Relaxed structures: YV2Ge2

In YV2Ge2, every Ge atom was replaced by Ga or Sn. Each began in the structure of YV2Ge2, and the atoms and the lattice relaxed within its symmetry.

YV2Ge2 (I4/mmm), relaxed in LDA (VASP):
{"group": "I4/mmm", "cell": {"a": 3.794, "c": 11.407}, "sites": [["Ge", "4e", 0, 0, 0.3905], ["V", "4d", 0, 0.5, 0.25], ["Y", "2a", 0, 0, 0]]}

YV2Ge2 (I4/mmm), relaxed in OFR2 (VASP):
{"group": "I4/mmm", "cell": {"a": 3.846, "c": 11.479}, "sites": [["Ge", "4e", 0, 0, 0.3904], ["V", "4d", 0, 0.5, 0.25], ["Y", "2a", 0, 0, 0]]}

YV2Ga2 (I4/mmm), relaxed in PBEsol (our DFT code):
{"group": "I4/mmm", "cell": {"a": 3.774, "c": 11.948}, "sites": [["Ga", "4e", 0, 0, 0.3946], ["V", "4d", 0, 0.5, 0.25], ["Y", "2a", 0, 0, 0]]}

YV2Ga2 (I4/mmm), relaxed in LDA (VASP):
{"group": "I4/mmm", "cell": {"a": 3.73, "c": 11.871}, "sites": [["Ga", "4e", 0, 0, 0.3947], ["V", "4d", 0, 0.5, 0.25], ["Y", "2a", 0, 0, 0]]}

YV2Ga2 (I4/mmm), relaxed in OFR2 (VASP):
{"group": "I4/mmm", "cell": {"a": 3.801, "c": 11.85}, "sites": [["Ga", "4e", 0, 0, 0.3942], ["V", "4d", 0, 0.5, 0.25], ["Y", "2a", 0, 0, 0]]}

YV2Ga2 (I4/mmm), relaxed in HSE06 (our DFT code):
{"group": "I4/mmm", "cell": {"a": 3.793, "c": 12.083}, "sites": [["Ga", "4e", 0, 0, 0.3937], ["V", "4d", 0, 0.5, 0.25], ["Y", "2a", 0, 0, 0]]}

YV2Sn2 (I4/mmm), relaxed in PBEsol (our DFT code):
{"group": "I4/mmm", "cell": {"a": 3.982, "c": 12.716}, "sites": [["Sn", "4e", 0, 0, 0.3893], ["V", "4d", 0, 0.5, 0.25], ["Y", "2a", 0, 0, 0]]}

YV2Sn2 (I4/mmm), relaxed in LDA (VASP):
{"group": "I4/mmm", "cell": {"a": 3.94, "c": 12.637}, "sites": [["Sn", "4e", 0, 0, 0.3894], ["V", "4d", 0, 0.5, 0.25], ["Y", "2a", 0, 0, 0]]}

YV2Sn2 (I4/mmm), relaxed in OFR2 (VASP):
{"group": "I4/mmm", "cell": {"a": 4.007, "c": 12.693}, "sites": [["Sn", "4e", 0, 0, 0.389], ["V", "4d", 0, 0.5, 0.25], ["Y", "2a", 0, 0, 0]]}

YV2Sn2 (I4/mmm), relaxed in HSE06 (our DFT code):
{"group": "I4/mmm", "cell": {"a": 4.016, "c": 12.689}, "sites": [["Sn", "4e", 0, 0, 0.3891], ["V", "4d", 0, 0.5, 0.25], ["Y", "2a", 0, 0, 0]]}

YV2Sn2 (I4/mmm), held on the lattice of YV2Ge2, relaxed in r2SCAN (our DFT code):
{"group": "I4/mmm", "cell": {"a": 3.875, "c": 11.524}, "sites": [["Sn", "4e", 0, 0, 0.3898], ["V", "4d", 0, 0.5, 0.25], ["Y", "2a", 0, 0, 0]]}

YV2Sn2 (I4/mmm), held on the lattice of YV2Ge2, relaxed in PBEsol (our DFT code):
{"group": "I4/mmm", "cell": {"a": 3.832, "c": 11.482}, "sites": [["Sn", "4e", 0, 0, 0.3902], ["V", "4d", 0, 0.5, 0.25], ["Y", "2a", 0, 0, 0]]}

YV2Sn2 (I4/mmm), held on the lattice of YV2Ge2, relaxed in LDA (VASP):
{"group": "I4/mmm", "cell": {"a": 3.794, "c": 11.407}, "sites": [["Sn", "4e", 0, 0, 0.3903], ["V", "4d", 0, 0.5, 0.25], ["Y", "2a", 0, 0, 0]]}

YV2Sn2 (I4/mmm), held on the lattice of YV2Ge2, relaxed in OFR2 (VASP):
{"group": "I4/mmm", "cell": {"a": 3.846, "c": 11.478}, "sites": [["Sn", "4e", 0, 0, 0.3901], ["V", "4d", 0, 0.5, 0.25], ["Y", "2a", 0, 0, 0]]}

YV2Sn2 (I4/mmm), held on the lattice of YV2Ge2, relaxed in HSE06 (our DFT code):
{"group": "I4/mmm", "cell": {"a": 3.851, "c": 11.525}, "sites": [["Sn", "4e", 0, 0, 0.3901], ["V", "4d", 0, 0.5, 0.25], ["Y", "2a", 0, 0, 0]]}
